Relaxed structures from a DFT study of Ru on Cu's site in Cu2O (Pn-3m)

They can include metastable forms and reference structures, such as a clean host or a free molecule. Learned potentials proposed many of the starting structures, and made any amorphous part.

A periodic cell (Cu35O18Ru, charge +1, atomic moments summing to 2 μB), relaxed in r2SCAN:
54
Lattice="0 -4.2466 -8.4931 -8.4931 0 4.2466 -4.2466 8.4931 0" pbc="T T T"
O -3.232 1.099 -7.477
Cu -4.254 2.268 -6.484
Cu -6.24 4.241 -6.504
Cu -4.214 -2.148 -6.449
Cu -2.184 0.042 -6.406
O -5.261 -1.077 -5.384
O -1.115 -1.053 -5.389
O -9.547 3.255 -5.252
O -5.255 3.259 -5.299
Cu -6.316 -2.11 -4.286
Cu -4.244 -0.004 -4.29
Cu -6.324 2.173 -4.277
Cu -2.117 -2.072 -4.238
Cu -8.435 -0.003 -4.247
Cu -10.738 2.283 -4.235
Cu -8.474 4.306 -4.192
Cu -4.188 4.271 -4.199
O -7.392 1.108 -3.229
O -3.231 1.095 -3.216
O -7.314 -3.129 -3.125
O -7.364 5.337 -3.15
Cu -6.386 -0.006 -2.172
Cu -2.184 0.015 -2.158
Cu -8.491 -2.116 -2.145
Cu -8.44 2.117 -2.116
Cu -4.292 2.13 -2.133
Cu -10.548 4.232 -2.09
Cu -6.344 4.253 -2.075
Cu -8.489 6.368 -2.126
Cu -4.238 6.361 -2.104
O -5.365 -1.093 -1.101
O -5.414 7.377 -1.126
O -5.339 3.139 -1.017
O -9.501 3.152 -1.033
Cu -4.256 -0.059 -0.06
Cu -8.543 -0.025 -0.053
Cu -1.996 1.97 -0.011
Cu -10.614 2.124 -0.001
Cu -6.41 2.074 0.028
Cu -8.491 4.254 0.041
Cu -4.298 4.251 0.002
Cu -10.618 6.321 -0.012
Cu -6.414 6.36 0.035
O -3.186 0.992 1.002
O -7.48 0.989 1.051
O -11.616 5.299 1.138
O -7.471 5.327 1.133
Cu -6.368 4.247 2.122
Cu -8.482 1.981 2.236
Cu -10.549 4.208 2.158
Cu -8.517 6.397 2.197
Cu -6.496 0.006 2.255
O -9.501 3.151 3.23
Ru -8.489 0.002 4.244

A periodic cell (Cu35O18Ru, charge +1, atomic moments summing to 4 μB), relaxed in r2SCAN:
54
Lattice="0 -4.2466 -8.4931 -8.4931 0 4.2466 -4.2466 8.4931 0" pbc="T T T"
O -3.228 1.123 -7.477
Cu -6.303 4.24 -6.45
Cu -4.247 -2.138 -6.428
Cu -2.195 0.045 -6.411
Cu -4.271 2.232 -6.431
O -5.27 -1.055 -5.36
O -1.136 -1.045 -5.383
O -9.513 3.251 -5.268
O -5.264 3.261 -5.281
Cu -6.323 -2.106 -4.282
Cu -8.463 0 -4.254
Cu -4.24 0.011 -4.275
Cu -6.324 2.169 -4.254
Cu -2.124 -2.082 -4.242
Cu -10.667 2.245 -4.247
Cu -8.443 4.295 -4.2
Cu -4.169 4.264 -4.201
O -7.409 1.096 -3.233
O -3.214 1.095 -3.204
O -7.323 -3.108 -3.111
O -7.361 5.335 -3.14
Cu -6.394 -0.004 -2.172
Cu -2.178 0.004 -2.153
Cu -8.519 -2.105 -2.142
Cu -8.447 2.122 -2.131
Cu -4.279 2.123 -2.122
Cu -10.553 4.242 -2.096
Cu -6.335 4.248 -2.078
Cu -4.211 6.35 -2.109
Cu -8.487 6.368 -2.126
O -5.365 -1.09 -1.111
O -5.406 7.353 -1.139
O -5.32 3.147 -1.017
O -9.512 3.151 -1.048
Cu -8.559 -0.017 -0.051
Cu -4.289 -0.046 -0.046
Cu -2.069 2.005 0.001
Cu -10.612 2.123 -0.003
Cu -6.41 2.076 0.004
Cu -8.491 4.239 0.024
Cu -4.272 4.248 0.006
Cu -10.609 6.332 -0.009
Cu -6.409 6.356 0.034
O -7.471 0.989 1.035
O -3.223 0.999 1.022
O -11.594 5.293 1.13
O -7.465 5.308 1.112
Cu -6.369 4.247 2.122
Cu -6.432 0.01 2.204
Cu -8.468 2.017 2.183
Cu -10.539 4.204 2.161
Cu -8.488 6.389 2.183
O -9.509 3.127 3.23
Ru -8.491 0.001 4.246

A periodic cell (Cu35O18Ru, charge +3), relaxed in r2SCAN:
54
Lattice="0 -4.2466 -8.4931 -8.4931 0 4.2466 -4.2466 8.4931 0" pbc="T T T"
Ru -4.233 4.215 -8.467
O -3.225 1.068 -7.473
Cu -4.244 2.23 -6.47
Cu -6.258 4.199 -6.5
Cu -4.205 -2.171 -6.431
Cu -6.347 -0.018 -6.374
Cu -2.175 0.033 -6.38
O -5.247 -1.093 -5.362
O -1.103 -1.034 -5.327
O -5.264 3.22 -5.303
O -9.533 3.223 -5.245
Cu -6.346 -2.113 -4.287
Cu -4.238 -0.007 -4.268
Cu -6.334 2.145 -4.263
Cu -2.111 -2.062 -4.194
Cu -8.444 -0.018 -4.222
Cu -2.148 2.131 -4.233
Cu -10.705 2.237 -4.222
Cu -4.189 4.234 -4.218
Cu -8.498 4.308 -4.18
O -7.395 -3.119 -3.16
O -7.428 1.117 -3.195
O -3.224 1.077 -3.176
O -7.396 5.353 -3.137
Cu -6.421 -0.01 -2.154
Cu -8.453 -2.063 -2.094
Cu -4.271 -2.112 -2.111
Cu -2.177 -0.003 -2.11
Cu -8.499 2.138 -2.1
Cu -4.301 2.135 -2.125
Cu -10.627 4.247 -2.124
Cu -4.301 6.318 -2.107
Cu -6.376 4.288 -2.044
O -5.396 -1.096 -1.083
O -5.372 7.394 -1.08
O -9.571 3.187 -1.043
O -5.361 3.15 -1.025
Cu -4.253 -0.092 -0.047
Cu -8.534 0.001 0.005
Cu -2.019 1.957 -0.008
Cu -8.509 4.249 0.024
Cu -4.321 4.262 -0.004
Cu -10.66 6.298 -0.025
Cu -6.387 6.348 0.044
Cu -6.409 2.096 0.059
O -3.187 0.966 1.01
O -7.459 1.003 1.101
O -11.646 5.276 1.136
O -7.461 5.298 1.117
Cu -10.56 4.202 2.166
Cu -8.501 6.371 2.19
Cu -6.466 0.003 2.278
Cu -8.486 1.997 2.255
O -9.517 3.146 3.252

A periodic cell (Cu35O18Ru, charge +3, atomic moments summing to 2 μB), relaxed in r2SCAN:
54
Lattice="0 -4.2466 -8.4931 -8.4931 0 4.2466 -4.2466 8.4931 0" pbc="T T T"
Ru -4.252 4.241 -8.481
O -3.24 1.115 -7.481
Cu -4.267 2.262 -6.475
Cu -6.282 4.239 -6.471
Cu -4.234 -2.148 -6.416
Cu -6.367 -0.004 -6.362
Cu -2.196 0.045 -6.407
O -5.27 -1.067 -5.352
O -1.131 -1.035 -5.366
O -9.526 3.241 -5.251
O -5.261 3.254 -5.299
Cu -6.315 -2.12 -4.264
Cu -4.249 0.005 -4.265
Cu -6.322 2.168 -4.259
Cu -2.124 -2.071 -4.226
Cu -8.453 -0.015 -4.232
Cu -2.136 2.119 -4.23
Cu -10.699 2.256 -4.243
Cu -8.464 4.307 -4.193
Cu -4.176 4.26 -4.211
O -7.414 1.11 -3.222
O -3.239 1.094 -3.187
O -7.342 -3.124 -3.108
O -7.375 5.343 -3.135
Cu -6.405 -0.001 -2.163
Cu -8.464 -2.068 -2.102
Cu -4.259 -2.12 -2.113
Cu -2.202 -0.012 -2.146
Cu -8.457 2.126 -2.107
Cu -4.313 2.113 -2.102
Cu -6.362 4.246 -2.064
Cu -10.556 4.251 -2.074
Cu -4.283 6.31 -2.12
O -5.39 -1.095 -1.091
O -5.411 7.363 -1.117
O -9.527 3.146 -1.023
O -5.353 3.139 -1.001
Cu -4.288 -0.07 -0.036
Cu -8.563 -0.034 -0.003
Cu -2.049 1.971 0.019
Cu -6.423 2.073 0.045
Cu -4.297 4.25 0.002
Cu -10.62 6.307 0.006
Cu -6.439 6.351 0.031
Cu -8.502 4.222 0.053
O -3.221 0.985 1.026
O -7.479 0.978 1.078
O -7.475 5.298 1.126
O -11.612 5.27 1.15
Cu -6.462 -0.009 2.249
Cu -8.474 1.973 2.247
Cu -10.552 4.18 2.188
Cu -8.508 6.377 2.19
O -9.505 3.11 3.257

A periodic cell (Cu35O18Ru, charge -1, atomic moments summing to 2 μB), relaxed in r2SCAN:
54
Lattice="0 -4.2466 -8.4931 -8.4931 0 4.2466 -4.2466 8.4931 0" pbc="T T T"
O -3.176 1.066 -7.401
Cu -4.259 -2.144 -6.405
Cu -2.16 -0.035 -6.367
Cu -4.243 2.218 -6.398
Cu -6.268 4.239 -6.443
O -1.1 -1.102 -5.323
O -5.276 -1.042 -5.349
O -9.511 3.213 -5.306
O -5.298 3.202 -5.224
Cu -6.385 -2.169 -4.406
Cu -8.515 -0.01 -4.298
Ru -8.472 -4.232 -4.235
Cu -2.148 -2.119 -4.227
Cu -4.248 0.015 -4.248
Cu -6.368 2.122 -4.216
Cu -2.124 2.12 -4.245
Cu -10.702 2.239 -4.242
Cu -8.439 4.242 -4.245
Cu -4.233 4.264 -4.187
O -7.446 1.019 -3.221
O -3.217 1.104 -3.178
O -7.292 -3.095 -3.103
O -7.415 5.305 -3.149
Cu -8.605 -2.192 -2.187
Cu -6.368 -0.002 -2.155
Cu -10.613 4.127 -2.159
Cu -2.116 0.113 -2.087
Cu -8.477 2.067 -2.13
Cu -4.263 2.169 -2.111
Cu -6.362 4.246 -2.094
Cu -8.487 6.369 -2.125
Cu -4.137 6.441 -2.067
O -5.31 -1.058 -1.1
O -9.521 3.132 -1.062
O -5.409 7.37 -1.125
O -5.297 3.217 -1.024
Cu -8.51 -0.02 -0.063
Cu -4.289 0.006 -0.002
Cu -2.015 2.009 0
Cu -6.374 2.112 -0.03
Cu -8.489 4.231 -0.003
Cu -4.228 4.257 0.043
Cu -10.583 6.371 -0.022
Cu -6.337 6.427 0.147
O -7.442 1.034 0.981
O -3.212 1.032 1.057
O -7.453 5.299 1.081
O -11.643 5.355 1.066
Cu -6.371 4.247 2.116
Cu -10.584 4.284 2.109
Cu -8.471 6.394 2.142
Cu -6.455 0.014 2.2
Cu -8.489 2.032 2.151
O -9.566 3.185 3.14

A periodic cell (Cu35O18Ru, atomic moments summing to 3 μB), relaxed in r2SCAN:
54
Lattice="0 -4.2466 -8.4931 -8.4931 0 4.2466 -4.2466 8.4931 0" pbc="T T T"
O -3.22 1.083 -7.454
Cu -4.255 2.249 -6.452
Cu -6.254 4.254 -6.487
Cu -4.247 -2.143 -6.43
Cu -2.179 0.019 -6.396
O -5.274 -1.064 -5.363
O -1.113 -1.062 -5.367
O -9.525 3.236 -5.264
O -5.271 3.251 -5.276
Cu -6.349 -2.137 -4.327
Cu -8.457 0 -4.258
Cu -4.242 0.005 -4.28
Cu -6.329 2.168 -4.252
Cu -2.122 -2.086 -4.233
Cu -10.73 2.269 -4.236
Cu -8.455 4.279 -4.201
Cu -4.202 4.269 -4.191
O -7.404 1.089 -3.226
O -3.221 1.097 -3.21
O -7.308 -3.114 -3.108
O -7.375 5.33 -3.146
Cu -8.529 -2.132 -2.157
Cu -6.384 -0.005 -2.168
Cu -2.157 0.051 -2.14
Cu -8.448 2.112 -2.124
Cu -4.278 2.133 -2.129
Cu -10.577 4.197 -2.106
Cu -6.345 4.249 -2.082
Cu -8.489 6.368 -2.126
Cu -4.205 6.38 -2.092
O -5.353 -1.086 -1.103
O -5.425 7.362 -1.139
O -9.507 3.149 -1.043
O -5.323 3.155 -1.025
Cu -8.528 -0.022 -0.058
Cu -4.278 -0.03 -0.046
Cu -2.004 1.981 -0.01
Cu -10.612 2.123 -0.004
Cu -6.401 2.078 0.001
Cu -8.49 4.244 0.029
Cu -4.275 4.247 0.008
Cu -10.612 6.335 -0.015
Cu -6.387 6.385 0.078
O -7.461 0.998 1.026
O -3.211 1.015 1.018
O -11.62 5.311 1.119
O -7.462 5.314 1.115
Cu -10.553 4.229 2.146
Cu -6.368 4.247 2.122
Cu -6.481 -0.005 2.24
Cu -8.479 2.002 2.199
Cu -8.488 6.393 2.185
O -9.514 3.165 3.204
Ru -8.489 0.001 4.245

A periodic cell (Cu35O18Ru, charge +2, atomic moments summing to 3 μB), relaxed in r2SCAN:
54
Lattice="0 -4.2466 -8.4931 -8.4931 0 4.2466 -4.2466 8.4931 0" pbc="T T T"
O -3.236 1.125 -7.489
Cu -4.261 2.271 -6.481
Cu -6.259 4.253 -6.49
Cu -4.229 -2.142 -6.438
Cu -2.192 0.054 -6.42
O -5.266 -1.068 -5.37
O -1.132 -1.036 -5.388
O -9.526 3.255 -5.259
O -5.254 3.267 -5.305
Cu -6.313 -2.109 -4.272
Cu -4.243 0.005 -4.283
Cu -6.317 2.174 -4.276
Cu -2.124 -2.067 -4.241
Cu -8.441 -0.007 -4.246
Cu -10.705 2.279 -4.245
Cu -8.457 4.306 -4.194
Cu -4.163 4.27 -4.219
O -7.396 1.11 -3.236
O -3.223 1.094 -3.21
O -7.333 -3.123 -3.122
O -7.358 5.339 -3.145
Cu -6.389 -0.003 -2.177
Cu -2.184 -0.007 -2.162
Cu -8.494 -2.093 -2.136
Cu -8.439 2.125 -2.124
Cu -4.291 2.122 -2.128
Cu -6.341 4.249 -2.072
Cu -10.547 4.253 -2.088
Cu -4.235 6.338 -2.114
Cu -8.489 6.368 -2.126
O -5.372 -1.094 -1.106
O -5.398 7.37 -1.128
O -5.334 3.136 -1.013
O -9.507 3.153 -1.04
Cu -4.274 -0.059 -0.056
Cu -8.568 -0.021 -0.032
Cu -2.026 1.969 -0.001
Cu -10.613 2.124 -0.003
Cu -6.418 2.073 0.026
Cu -8.49 4.245 0.034
Cu -4.293 4.255 -0.001
Cu -10.612 6.318 -0.009
Cu -6.418 6.359 0.024
O -3.208 0.993 1.01
O -7.481 0.983 1.058
O -11.6 5.284 1.138
O -7.465 5.317 1.121
Cu -6.368 4.246 2.122
Cu -6.475 -0.004 2.243
Cu -8.476 1.978 2.233
Cu -10.541 4.195 2.171
Cu -8.502 6.39 2.189
O -9.499 3.125 3.242
Ru -8.489 0.001 4.245

A periodic cell (Cu35O18Ru, charge -1, atomic moments summing to 2 μB), relaxed in r2SCAN:
54
Lattice="0 -4.2466 -8.4931 -8.4931 0 4.2466 -4.2466 8.4931 0" pbc="T T T"
O -3.099 1.054 -7.302
Cu -4.241 2.191 -6.363
Cu -6.314 4.247 -6.41
Cu -4.273 -2.063 -6.28
Cu -6.365 0.02 -6.296
Cu -2.052 -0.046 -6.292
O -9.589 3.182 -5.365
O -1.011 -1.137 -5.246
O -5.331 -1.025 -5.202
O -5.278 3.237 -5.215
Cu -6.439 -2.173 -4.292
Cu -10.723 2.192 -4.259
Cu -8.535 4.217 -4.285
Cu -2.124 -2.196 -4.246
Cu -8.474 0.008 -4.231
Cu -4.238 0.05 -4.185
Cu -6.342 2.152 -4.192
Cu -4.172 4.293 -4.202
O -7.503 -3.237 -3.246
O -7.407 1.056 -3.165
O -3.173 1.177 -3.204
O -7.461 5.248 -3.205
Cu -8.546 -2.199 -2.15
Cu -4.242 -2.145 -2.167
Cu -10.66 4.198 -2.215
Cu -6.354 4.226 -2.154
Cu -6.297 0.036 -2.125
Cu -8.468 2.131 -2.124
Cu -4.199 2.235 -2.106
Cu -4.122 6.403 -2.136
Cu -2.061 0.253 -2.024
O -5.566 7.181 -1.292
O -5.191 -1.005 -1.097
O -9.537 3.235 -1.123
O -5.231 3.309 -1.032
Ru -4.418 8.323 -0.167
Cu -8.443 0.016 -0.044
Cu -4.194 0.072 0.018
Cu -2.056 2.04 -0.006
Cu -10.592 2.211 -0.024
Cu -6.311 2.211 -0.033
Cu -8.479 4.263 -0.021
Cu -10.487 6.416 -0.043
Cu -4.169 4.295 0.097
Cu -6.223 6.503 0.372
O -7.401 1.137 0.962
O -11.535 5.363 1.028
O -3.221 1.142 1.15
O -7.432 5.266 1.099
Cu -8.518 2.038 2.143
Cu -10.518 4.287 2.115
Cu -8.476 6.371 2.128
Cu -6.505 0.015 2.151
O -9.524 3.201 3.198

A periodic cell (Cu79O40Ru, charge +1, atomic moments summing to 2 μB), relaxed in r2SCAN:
120
Lattice="4.2466 8.4931 8.4931 8.4931 -4.2466 8.4931 4.2466 8.4931 -8.4931" pbc="T T T"
Cu 6.376 6.375 -4.238
Cu 4.265 8.525 -4.217
Cu 6.391 10.622 -4.236
O 5.281 5.325 -3.208
O 5.331 9.579 -3.159
Cu 2.139 4.276 -2.152
Cu 6.344 4.251 -2.157
Cu 4.237 6.39 -2.135
Cu 8.475 6.371 -2.141
Cu 6.387 8.501 -2.105
Cu 8.506 10.603 -2.118
O 3.198 3.202 -1.102
O 7.443 7.424 -1.051
O 7.419 11.659 -1.073
Ru 0.001 0.001 0
Cu 2.153 2.145 -0.023
Cu 6.371 2.124 0
Cu 4.257 4.249 -0.022
Cu 8.477 4.217 -0.03
Cu 10.741 6.237 -0.007
Cu 6.376 6.361 0.001
Cu 4.248 8.494 -0.001
Cu 8.499 8.49 0.004
Cu 6.368 10.601 0.005
Cu 8.466 12.727 -0.01
O 9.558 5.27 1.022
O 9.513 13.819 1.032
O 1.152 1.129 1.13
O 5.34 1.069 1.097
O 5.319 5.293 1.057
O 5.313 9.537 1.072
O 9.552 9.561 1.058
Cu 10.736 4.249 2.002
Cu 8.491 14.995 2.015
Cu 4.272 2.136 2.141
Cu 8.491 2.125 2.149
Cu 6.386 4.247 2.125
Cu 2.137 4.263 2.128
Cu 8.522 6.343 2.097
Cu 4.244 6.352 2.109
Cu 12.741 6.394 2.136
Cu 6.38 8.474 2.124
Cu 10.603 8.501 2.126
Cu 8.482 10.609 2.125
Cu 10.588 12.779 2.099
Cu 2.174 0.004 2.159
O 11.634 11.689 3.15
O 3.222 -1.065 3.222
O 3.191 3.193 3.186
O 7.441 3.198 3.203
O 11.708 3.232 3.191
O 7.457 7.405 3.162
O 11.653 7.431 3.189
O 7.418 11.65 3.206
Cu 10.631 2.161 4.228
Cu 6.392 6.357 4.227
Cu 8.49 8.483 4.227
Cu 12.726 8.494 4.243
Cu 10.593 10.615 4.219
Cu 8.475 12.735 4.242
Cu 12.699 12.743 4.213
Cu 4.287 -0.003 4.281
Cu 8.512 0.005 4.251
Cu 6.394 2.125 4.273
Cu 4.263 4.246 4.25
Cu 8.497 4.257 4.266
Cu 10.597 6.384 4.267
Cu 6.355 10.58 4.265
O 5.353 1.051 5.343
O 9.568 1.091 5.287
O 5.336 5.309 5.304
O 9.53 5.336 5.331
O 5.278 9.51 5.303
O 9.547 9.542 5.29
O 13.797 9.546 5.308
O 13.765 13.805 5.272
Cu 8.497 10.615 6.343
Cu 14.814 12.736 6.335
Cu 6.399 -0.039 6.395
Cu 8.505 2.131 6.369
Cu 6.385 4.239 6.368
Cu 10.608 4.268 6.369
Cu 4.249 6.347 6.358
Cu 8.465 6.398 6.396
Cu 12.744 6.388 6.384
Cu 10.602 8.493 6.368
Cu 14.853 8.477 6.365
Cu 12.717 10.605 6.352
Cu 8.495 -2.254 6.479
Cu 6.251 8.492 6.491
O 7.436 3.18 7.437
O 11.675 3.205 7.421
O 11.669 7.448 7.437
O 15.837 11.612 7.362
O 11.648 11.672 7.395
O 7.475 -1.077 7.463
O 7.429 7.472 7.471
Cu 8.524 0.014 8.504
Cu 6.371 2.125 8.495
Cu 10.621 2.14 8.489
Cu 8.49 4.25 8.49
Cu 10.612 6.38 8.493
Cu 6.246 6.507 8.503
Cu 8.511 8.524 8.523
Cu 12.731 8.492 8.515
Cu 14.836 10.596 8.516
O 9.545 5.317 9.545
O 9.57 1.083 9.567
O 13.791 9.539 9.594
Cu 8.483 2.138 10.611
Cu 10.601 4.239 10.598
Cu 8.513 6.37 10.635
Cu 12.751 6.351 10.628
Cu 10.643 8.49 10.65
Cu 14.848 8.466 10.645
O 11.657 3.161 11.652
O 11.706 7.415 11.701
Cu 10.596 2.118 12.729
Cu 12.722 4.215 12.71
Cu 10.611 6.364 12.732

A periodic cell (Cu79O40Ru, charge -1, atomic moments summing to 2 μB), relaxed in r2SCAN:
120
Lattice="4.2466 8.4931 8.4931 8.4931 -4.2466 8.4931 4.2466 8.4931 -8.4931" pbc="T T T"
Cu 6.377 6.344 -4.237
Cu 6.386 10.621 -4.246
O 5.306 5.305 -3.167
O 5.307 9.561 -3.207
Cu 6.376 4.238 -2.122
Cu 4.229 6.357 -2.113
Cu 8.464 6.391 -2.132
Cu 6.362 8.507 -2.135
Cu 8.479 10.643 -2.13
O 3.203 3.187 -1.122
O 7.395 7.433 -1.063
O 7.445 11.713 -1.052
Cu 2.114 2.098 -0.111
Ru 0.011 0.011 0.011
Cu 6.374 2.125 0.002
Cu 4.239 4.231 -0.021
Cu 8.462 4.261 0.02
Cu 10.695 6.284 -0.006
Cu 6.345 6.366 0.006
Cu 4.248 8.491 0.001
Cu 8.466 8.493 -0.016
Cu 6.382 10.628 -0.019
Cu 8.534 12.72 0.032
O 9.545 9.54 1.035
O 5.314 9.569 1.033
O 5.306 1.069 1.06
O 1.161 1.163 1.147
O 5.281 5.294 1.056
O 9.519 5.317 1.074
O 9.593 13.767 1.089
Cu 10.733 4.258 2.029
Cu 8.509 14.96 2.036
Cu 2.112 -0.087 2.098
Cu 4.259 2.134 2.127
Cu 2.129 4.247 2.123
Cu 6.371 4.263 2.123
Cu 12.635 6.346 2.093
Cu 4.224 6.351 2.128
Cu 8.45 6.364 2.117
Cu 6.369 8.518 2.109
Cu 10.589 8.488 2.116
Cu 8.503 10.61 2.106
Cu 10.641 12.697 2.132
Cu 8.484 2.136 2.159
O 3.195 -1.108 3.185
O 3.193 3.192 3.184
O 7.421 3.207 3.202
O 11.666 3.162 3.225
O 7.412 7.447 3.175
O 11.642 7.441 3.194
O 7.463 11.681 3.176
O 11.716 11.66 3.204
Cu 4.224 0 4.23
Cu 8.472 -0.004 4.242
Cu 4.251 4.256 4.249
Cu 6.376 6.375 4.241
Cu 4.268 8.515 4.214
Cu 8.484 8.495 4.231
Cu 12.733 8.484 4.243
Cu 6.383 10.612 4.21
Cu 10.631 10.597 4.239
Cu 8.509 12.74 4.248
Cu 6.354 2.142 4.252
Cu 10.601 2.124 4.283
Cu 8.503 4.24 4.264
Cu 12.718 4.221 4.28
Cu 10.607 6.362 4.253
Cu 12.762 12.738 4.262
O 5.268 1.081 5.287
O 9.516 1.058 5.314
O 5.335 5.301 5.302
O 9.575 5.287 5.32
O 9.568 9.529 5.289
O 13.795 9.546 5.307
O 5.321 9.573 5.27
O 13.793 13.841 5.31
Cu 10.615 -0.001 6.333
Cu 8.507 10.604 6.329
Cu 6.343 0.043 6.358
Cu 8.478 2.13 6.387
Cu 10.62 4.218 6.386
Cu 6.392 4.255 6.377
Cu 4.335 6.393 6.396
Cu 8.538 6.371 6.378
Cu 12.765 6.387 6.363
Cu 10.62 8.476 6.37
Cu 14.86 8.494 6.37
Cu 12.733 10.609 6.365
Cu 14.876 12.822 6.397
Cu 8.485 -2.215 6.459
Cu 6.26 8.484 6.467
O 7.395 -1.025 7.4
O 7.472 7.423 7.419
O 11.712 7.445 7.436
O 15.845 11.6 7.363
O 11.686 11.673 7.432
O 7.439 3.204 7.456
O 11.675 3.167 7.462
Cu 8.452 0.022 8.46
Cu 6.367 2.126 8.492
Cu 10.605 2.11 8.513
Cu 8.52 4.249 8.506
Cu 10.647 6.373 8.486
Cu 6.296 6.462 8.502
Cu 8.532 8.479 8.472
Cu 12.757 8.51 8.508
Cu 14.877 10.646 8.593
O 9.541 1.026 9.546
O 9.594 5.307 9.552
O 13.79 9.56 9.606
Cu 8.506 2.097 10.622
Cu 10.626 4.232 10.625
Cu 8.526 6.348 10.623
Cu 12.758 6.378 10.607
Cu 10.612 8.501 10.614
Cu 14.863 8.497 10.648
O 11.681 3.177 11.697
O 11.677 7.429 11.658
Cu 10.603 2.119 12.739
Cu 10.61 6.39 12.731

A periodic cell (Cu79O40Ru, atomic moments summing to 3 μB), relaxed in r2SCAN:
120
Lattice="4.2466 8.4931 8.4931 8.4931 -4.2466 8.4931 4.2466 8.4931 -8.4931" pbc="T T T"
Cu 6.372 6.368 -4.239
Cu 6.388 10.625 -4.236
O 5.287 5.32 -3.194
O 5.324 9.577 -3.168
Cu 6.351 4.247 -2.145
Cu 4.236 6.382 -2.126
Cu 8.473 6.379 -2.136
Cu 6.378 8.504 -2.111
Cu 8.496 10.61 -2.118
O 3.198 3.2 -1.107
O 7.428 7.428 -1.052
O 7.425 11.673 -1.067
Cu 2.14 2.135 -0.046
Cu 6.369 2.126 0.002
Cu 4.249 4.244 -0.019
Cu 8.471 4.233 -0.016
Ru 12.738 4.248 0.002
Cu 10.716 6.267 -0.005
Cu 6.365 6.363 0.002
Cu 8.49 8.49 0.001
Cu 6.371 10.611 0.001
Cu 10.615 10.618 0.002
Cu 8.482 12.726 0.002
O 9.536 5.292 1.04
O 1.157 1.146 1.143
O 5.328 1.07 1.089
O 5.306 5.293 1.056
O 5.311 9.547 1.061
O 9.547 9.558 1.054
O 9.532 13.797 1.055
Cu 10.722 4.257 2.018
Cu 8.494 14.979 2.032
Cu 2.154 -0.024 2.141
Cu 4.262 2.135 2.139
Cu 6.375 4.249 2.126
Cu 4.237 6.352 2.113
Cu 8.497 6.355 2.11
Cu 12.696 6.377 2.122
Cu 6.374 8.487 2.119
Cu 10.597 8.499 2.123
Cu 8.485 10.61 2.122
Cu 10.6 12.752 2.111
Cu 8.487 2.13 2.154
O 3.215 -1.076 3.214
O 3.188 3.195 3.186
O 7.432 3.201 3.204
O 11.691 3.217 3.206
O 7.441 7.422 3.171
O 11.647 7.44 3.193
O 7.429 11.659 3.202
O 11.657 11.682 3.168
Cu 10.623 2.152 4.244
Cu 6.386 6.362 4.234
Cu 4.237 8.471 4.22
Cu 8.486 8.489 4.233
Cu 12.727 8.493 4.245
Cu 10.601 10.612 4.225
Cu 8.484 12.739 4.244
Cu 12.715 12.741 4.231
Cu 4.269 0.001 4.265
Cu 8.5 0.002 4.251
Cu 6.383 2.131 4.272
Cu 4.256 4.25 4.251
Cu 8.499 4.253 4.262
Cu 12.748 4.269 4.275
Cu 10.597 6.379 4.261
Cu 6.362 10.589 4.25
O 5.327 1.061 5.327
O 9.555 1.082 5.293
O 5.337 5.303 5.303
O 9.543 5.32 5.325
O 5.293 9.524 5.289
O 9.553 9.541 5.292
O 13.795 9.547 5.31
O 13.77 13.819 5.282
Cu 10.623 0.018 6.339
Cu 8.497 10.611 6.342
Cu 6.385 -0.01 6.384
Cu 8.5 2.131 6.373
Cu 6.388 4.242 6.372
Cu 10.61 4.255 6.376
Cu 4.288 6.365 6.375
Cu 8.486 6.386 6.387
Cu 12.746 6.389 6.382
Cu 10.61 8.493 6.37
Cu 14.853 8.483 6.369
Cu 12.722 10.609 6.357
Cu 14.83 12.766 6.354
Cu 8.491 -2.237 6.463
Cu 6.263 8.484 6.477
O 7.452 -1.055 7.44
O 7.437 3.183 7.441
O 11.673 3.194 7.434
O 11.677 7.448 7.439
O 15.828 11.597 7.353
O 11.657 11.673 7.407
O 7.448 7.451 7.456
Cu 8.502 0.015 8.493
Cu 10.613 2.13 8.494
Cu 12.738 4.247 8.494
Cu 8.493 4.252 8.494
Cu 10.618 6.378 8.493
Cu 6.269 6.476 8.501
Cu 8.513 8.51 8.512
Cu 12.734 8.498 8.515
Cu 14.845 10.606 8.541
O 9.555 5.313 9.547
O 9.558 1.068 9.562
O 13.786 9.542 9.602
Cu 10.621 0.013 10.622
Cu 8.488 2.131 10.614
Cu 10.606 4.238 10.606
Cu 8.51 6.363 10.631
Cu 12.748 6.359 10.62
Cu 10.633 8.495 10.64
Cu 14.853 8.478 10.65
O 11.66 3.164 11.663
O 11.697 7.421 11.689
Cu 10.596 2.117 12.732
Cu 10.612 6.373 12.734

A periodic cell (Cu35O18Ru, charge -1, atomic moments summing to 2 μB), relaxed in r2SCAN:
54
Lattice="0 -4.2466 -8.4931 -8.4931 0 4.2466 -4.2466 8.4931 0" pbc="T T T"
O -3.13 1.094 -7.36
Cu -6.319 4.263 -6.506
Cu -4.277 -2.06 -6.356
Cu -4.275 2.229 -6.428
Cu -6.371 0.033 -6.322
Cu -2.086 -0.003 -6.349
O -9.576 3.251 -5.354
O -1.04 -1.091 -5.312
O -5.332 -1.037 -5.259
O -5.314 3.263 -5.283
Cu -6.451 -2.179 -4.35
Cu -2.144 -2.136 -4.297
Cu -8.479 0.037 -4.263
Cu -4.264 0.07 -4.251
Cu -10.74 2.243 -4.293
Cu -8.518 4.283 -4.282
Cu -6.355 2.184 -4.238
Cu -4.221 4.3 -4.242
O -3.209 1.205 -3.258
O -7.466 -3.213 -3.225
O -7.412 1.089 -3.203
O -7.443 5.321 -3.215
Cu -8.562 -2.181 -2.178
Cu -4.245 -2.097 -2.177
Cu -4.238 2.25 -2.156
Cu -10.625 4.217 -2.201
Cu -6.363 4.283 -2.163
Cu -6.335 0.05 -2.147
Cu -2.121 0.22 -2.13
Cu -8.453 2.167 -2.146
Cu -4.059 6.473 -2.106
O -5.548 7.267 -1.316
O -5.263 -1.013 -1.112
O -9.505 3.256 -1.11
O -5.258 3.317 -1.064
Ru -0.156 -0.093 -0.165
Cu -8.471 0.043 -0.089
Cu -10.597 2.231 -0.051
Cu -6.342 2.224 -0.063
Cu -10.562 6.404 -0.063
Cu -4.262 0.078 -0.018
Cu -2.046 2.058 -0.049
Cu -8.471 4.31 -0.009
Cu -4.193 4.321 0.046
Cu -6.298 6.488 0.212
O -7.421 1.14 0.928
O -11.594 5.35 1.015
O -3.24 1.147 1.06
O -7.436 5.327 1.116
Cu -6.511 0.045 2.138
Cu -8.512 2.068 2.112
Cu -10.551 4.3 2.097
Cu -8.48 6.433 2.143
O -9.524 3.231 3.161
